Relaxed structures: ZrV2O7

In ZrV2O7, one Zr atom in 4 was replaced by Pd, Ir or Pt. All runs used one cell of 40 atoms, in which the atoms and the lattice relaxed.

ZrV2O7 (Pa-3), relaxed in SG4 (VASP):
{"group": "Pa-3", "cell": {"a": 8.927}, "sites": [["O", "4b", 0, 0, 0.5], ["O", "24d", 0.0637, 0.7053, 0.4109], ["V", "8c", 0.1138, 0.6138, 0.8862], ["Zr", "4a", 0, 0, 0]]}

ZrV2O7 (Pa-3), relaxed in r2SCAN+D3(BJ) (our DFT code):
{"group": "Pa-3", "cell": {"a": 8.89}, "sites": [["O", "4b", 0, 0, 0.5], ["O", "24d", 0.0634, 0.7044, 0.4062], ["V", "8c", 0.1145, 0.6145, 0.8855], ["Zr", "4a", 0, 0, 0]]}

ZrV2O7 (Pa-3), relaxed in HSEsol (our DFT code):
{"group": "Pa-3", "cell": {"a": 8.84}, "sites": [["O", "4b", 0, 0, 0.5], ["O", "24d", 0.0638, 0.706, 0.4098], ["V", "8c", 0.1139, 0.6139, 0.8861], ["Zr", "4a", 0, 0, 0]]}

Pd substituting for Zr in ZrV2O7 (Pa-3), 1 in 4, relaxed in r2SCAN (our DFT code):
{"group": "R-3", "cell": {"a": 12.483, "c": 15.2}, "sites": [["O", "3b", 0, 0, 0.5], ["O", "9d", 0, 0.5, 0.5], ["O", "18f", 0.0075, 0.6577, 0.0539], ["O", "18f", 0.0119, 0.8807, 0.0763], ["O", "18f", 0.0315, 0.5808, 0.8761], ["O", "18f", 0.052, 0.1449, 0.3484], ["Pd", "3a", 0, 0, 0], ["V", "6c", 0, 0, 0.3846], ["V", "18f", 0.014, 0.2511, 0.8751], ["Zr", "9e", 0, 0.5, 0]]}

Pd substituting for Zr in ZrV2O7 (Pa-3), 1 in 4, relaxed in PBEsol (our DFT code):
{"group": "R-3", "cell": {"a": 12.492, "c": 15.19}, "sites": [["O", "3b", 0, 0, 0.5], ["O", "9d", 0, 0.5, 0.5], ["O", "18f", 0.0064, 0.6561, 0.0548], ["O", "18f", 0.0089, 0.8791, 0.0755], ["O", "18f", 0.0332, 0.5817, 0.8767], ["O", "18f", 0.0541, 0.1455, 0.3491], ["Pd", "3a", 0, 0, 0], ["V", "6c", 0, 0, 0.3849], ["V", "18f", 0.0146, 0.2513, 0.875], ["Zr", "9e", 0, 0.5, 0]]}

Pd substituting for Zr in ZrV2O7 (Pa-3), 1 in 4, relaxed in r2SCAN+D3(BJ) (our DFT code):
{"group": "R-3", "cell": {"a": 12.439, "c": 15.156}, "sites": [["O", "3b", 0, 0, 0.5], ["O", "9d", 0, 0.5, 0.5], ["O", "18f", 0.0076, 0.683, 0.3861], ["O", "18f", 0.0141, 0.8823, 0.0769], ["O", "18f", 0.0297, 0.5794, 0.8756], ["O", "18f", 0.05, 0.1446, 0.3474], ["Pd", "3a", 0, 0, 0], ["V", "6c", 0, 0, 0.3842], ["V", "18f", 0.0134, 0.2508, 0.8752], ["Zr", "9e", 0, 0.5, 0]]}

Pd substituting for Zr in ZrV2O7 (Pa-3), 1 in 4, relaxed in HSE06 (our DFT code):
{"group": "R-3", "cell": {"a": 12.451, "c": 15.16}, "sites": [["O", "3b", 0, 0, 0.5], ["O", "9d", 0, 0.5, 0.5], ["O", "18f", 0.0064, 0.6567, 0.0553], ["O", "18f", 0.0078, 0.8779, 0.0751], ["O", "18f", 0.0344, 0.5826, 0.8762], ["O", "18f", 0.0535, 0.1448, 0.3498], ["Pd", "3a", 0, 0, 0], ["V", "6c", 0, 0, 0.3851], ["V", "18f", 0.0148, 0.2513, 0.875], ["Zr", "9e", 0, 0.5, 0]]}

Pd substituting for Zr in ZrV2O7 (Pa-3), 1 in 4, relaxed in HSEsol (our DFT code):
{"group": "R-3", "cell": {"a": 12.378, "c": 15.07}, "sites": [["O", "3b", 0, 0, 0.5], ["O", "9d", 0, 0.5, 0.5], ["O", "18f", 0.0071, 0.6572, 0.055], ["O", "18f", 0.0074, 0.8779, 0.0748], ["O", "18f", 0.0345, 0.582, 0.8761], ["O", "18f", 0.0525, 0.1448, 0.3495], ["Pd", "3a", 0, 0, 0], ["V", "6c", 0, 0, 0.385], ["V", "18f", 0.0147, 0.2511, 0.8752], ["Zr", "9e", 0, 0.5, 0]]}

Ir substituting for Zr in ZrV2O7 (Pa-3), 1 in 4, spin-polarized, relaxed in r2SCAN (our DFT code):
{"group": "R-3", "cell": {"a": 12.487, "c": 15.253}, "sites": [["Ir", "3a", 0, 0, 0], ["O", "3b", 0, 0, 0.5], ["O", "9d", 0, 0.5, 0.5], ["O", "18f", 0.0064, 0.8771, 0.0744], ["O", "18f", 0.0086, 0.6842, 0.3876], ["O", "18f", 0.0339, 0.5806, 0.8763], ["O", "18f", 0.0507, 0.1449, 0.3493], ["V", "6c", 0, 0, 0.385], ["V", "18f", 0.0142, 0.2519, 0.8748], ["Zr", "9e", 0, 0.5, 0]]}

Ir substituting for Zr in ZrV2O7 (Pa-3), 1 in 4, spin-polarized, relaxed in PBEsol (our DFT code):
{"group": "R-3", "cell": {"a": 12.498, "c": 15.216}, "sites": [["Ir", "3a", 0, 0, 0], ["O", "3b", 0, 0, 0.5], ["O", "9d", 0, 0.5, 0.5], ["O", "18f", 0.0036, 0.8758, 0.0736], ["O", "18f", 0.0076, 0.6565, 0.0545], ["O", "18f", 0.0349, 0.5808, 0.8764], ["O", "18f", 0.0532, 0.1455, 0.3497], ["V", "6c", 0, 0, 0.3851], ["V", "18f", 0.0148, 0.2521, 0.8749], ["Zr", "9e", 0, 0.5, 0]]}

Ir substituting for Zr in ZrV2O7 (Pa-3), 1 in 4, spin-polarized, relaxed in r2SCAN+D3(BJ) (our DFT code):
{"group": "R-3", "cell": {"a": 12.447, "c": 15.218}, "sites": [["Ir", "3a", 0, 0, 0], ["O", "3b", 0, 0, 0.5], ["O", "9d", 0, 0.5, 0.5], ["O", "18f", 0.0073, 0.6844, 0.3867], ["O", "18f", 0.0077, 0.878, 0.0747], ["O", "18f", 0.0327, 0.5793, 0.8759], ["O", "18f", 0.0487, 0.1446, 0.3485], ["V", "6c", 0, 0, 0.3847], ["V", "18f", 0.0137, 0.2518, 0.8749], ["Zr", "9e", 0, 0.5, 0]]}

Ir substituting for Zr in ZrV2O7 (Pa-3), 1 in 4, spin-polarized, relaxed in HSE06 (our DFT code):
{"group": "R-3", "cell": {"a": 12.463, "c": 15.213}, "sites": [["Ir", "3a", 0, 0, 0], ["O", "3b", 0, 0, 0.5], ["O", "9d", 0, 0.5, 0.5], ["O", "18f", 0.0052, 0.8754, 0.0742], ["O", "18f", 0.0071, 0.6566, 0.0559], ["O", "18f", 0.0357, 0.5829, 0.8768], ["O", "18f", 0.0532, 0.1448, 0.3505], ["V", "6c", 0, 0, 0.3855], ["V", "18f", 0.0148, 0.2521, 0.8746], ["Zr", "9e", 0, 0.5, 0]]}

Ir substituting for Zr in ZrV2O7 (Pa-3), 1 in 4, spin-polarized, relaxed in HSEsol (our DFT code):
{"group": "R-3", "cell": {"a": 12.391, "c": 15.129}, "sites": [["Ir", "3a", 0, 0, 0], ["O", "3b", 0, 0, 0.5], ["O", "9d", 0, 0.5, 0.5], ["O", "18f", 0.0048, 0.8754, 0.074], ["O", "18f", 0.0077, 0.657, 0.0556], ["O", "18f", 0.0358, 0.5824, 0.8767], ["O", "18f", 0.0523, 0.1448, 0.3502], ["V", "6c", 0, 0, 0.3854], ["V", "18f", 0.0148, 0.252, 0.8747], ["Zr", "9e", 0, 0.5, 0]]}

Pt substituting for Zr in ZrV2O7 (Pa-3), 1 in 4, relaxed in r2SCAN (our DFT code):
{"group": "R-3", "cell": {"a": 12.498, "c": 15.225}, "sites": [["O", "3b", 0, 0, 0.5], ["O", "9d", 0, 0.5, 0.5], ["O", "18f", 0.0074, 0.6571, 0.0543], ["O", "18f", 0.01, 0.8789, 0.0759], ["O", "18f", 0.0317, 0.581, 0.8763], ["O", "18f", 0.0526, 0.1449, 0.3487], ["Pt", "3a", 0, 0, 0], ["V", "6c", 0, 0, 0.3848], ["V", "18f", 0.0142, 0.2518, 0.8747], ["Zr", "9e", 0, 0.5, 0]]}

Pt substituting for Zr in ZrV2O7 (Pa-3), 1 in 4, relaxed in PBEsol (our DFT code):
{"group": "R-3", "cell": {"a": 12.506, "c": 15.214}, "sites": [["O", "3b", 0, 0, 0.5], ["O", "9d", 0, 0.5, 0.5], ["O", "18f", 0.0063, 0.6556, 0.0552], ["O", "18f", 0.0075, 0.8776, 0.075], ["O", "18f", 0.0333, 0.582, 0.8769], ["O", "18f", 0.0546, 0.1455, 0.3494], ["Pt", "3a", 0, 0, 0], ["V", "6c", 0, 0, 0.385], ["V", "18f", 0.0148, 0.252, 0.8747], ["Zr", "9e", 0, 0.5, 0]]}

Pt substituting for Zr in ZrV2O7 (Pa-3), 1 in 4, relaxed in SG4 (VASP):
{"group": "R-3", "cell": {"a": 12.533, "c": 15.24}, "sites": [["O", "3b", 0, 0, 0.5], ["O", "9d", 0, 0.5, 0.5], ["O", "18f", 0.0056, 0.6548, 0.0556], ["O", "18f", 0.007, 0.8771, 0.0749], ["O", "18f", 0.0337, 0.5825, 0.8772], ["O", "18f", 0.0558, 0.1457, 0.3497], ["Pt", "3a", 0, 0, 0], ["V", "6c", 0, 0, 0.3851], ["V", "18f", 0.015, 0.2522, 0.8746], ["Zr", "9e", 0, 0.5, 0]]}

Pt substituting for Zr in ZrV2O7 (Pa-3), 1 in 4, relaxed in r2SCAN+D3(BJ) (our DFT code):
{"group": "R-3", "cell": {"a": 12.457, "c": 15.183}, "sites": [["O", "3b", 0, 0, 0.5], ["O", "9d", 0, 0.5, 0.5], ["O", "18f", 0.0083, 0.6835, 0.3866], ["O", "18f", 0.0118, 0.8803, 0.0765], ["O", "18f", 0.0301, 0.5797, 0.8759], ["O", "18f", 0.0507, 0.1447, 0.3478], ["Pt", "3a", 0, 0, 0], ["V", "6c", 0, 0, 0.3844], ["V", "18f", 0.0137, 0.2516, 0.8748], ["Zr", "9e", 0, 0.5, 0]]}

Pt substituting for Zr in ZrV2O7 (Pa-3), 1 in 4, relaxed in HSE06 (our DFT code):
{"group": "R-3", "cell": {"a": 12.468, "c": 15.184}, "sites": [["O", "3b", 0, 0, 0.5], ["O", "9d", 0, 0.5, 0.5], ["O", "18f", 0.006, 0.656, 0.0558], ["O", "18f", 0.0069, 0.8765, 0.0751], ["O", "18f", 0.0342, 0.5828, 0.8765], ["O", "18f", 0.0545, 0.1448, 0.35], ["Pt", "3a", 0, 0, 0], ["V", "6c", 0, 0, 0.3852], ["V", "18f", 0.0149, 0.252, 0.8747], ["Zr", "9e", 0, 0.5, 0]]}

Pt substituting for Zr in ZrV2O7 (Pa-3), 1 in 4, relaxed in HSEsol (our DFT code):
{"group": "R-3", "cell": {"a": 12.397, "c": 15.096}, "sites": [["O", "3b", 0, 0, 0.5], ["O", "9d", 0, 0.5, 0.5], ["O", "18f", 0.0066, 0.6564, 0.0554], ["O", "18f", 0.0067, 0.8765, 0.0749], ["O", "18f", 0.0341, 0.5824, 0.8764], ["O", "18f", 0.0535, 0.1448, 0.3497], ["Pt", "3a", 0, 0, 0], ["V", "6c", 0, 0, 0.3851], ["V", "18f", 0.0148, 0.2519, 0.8748], ["Zr", "9e", 0, 0.5, 0]]}
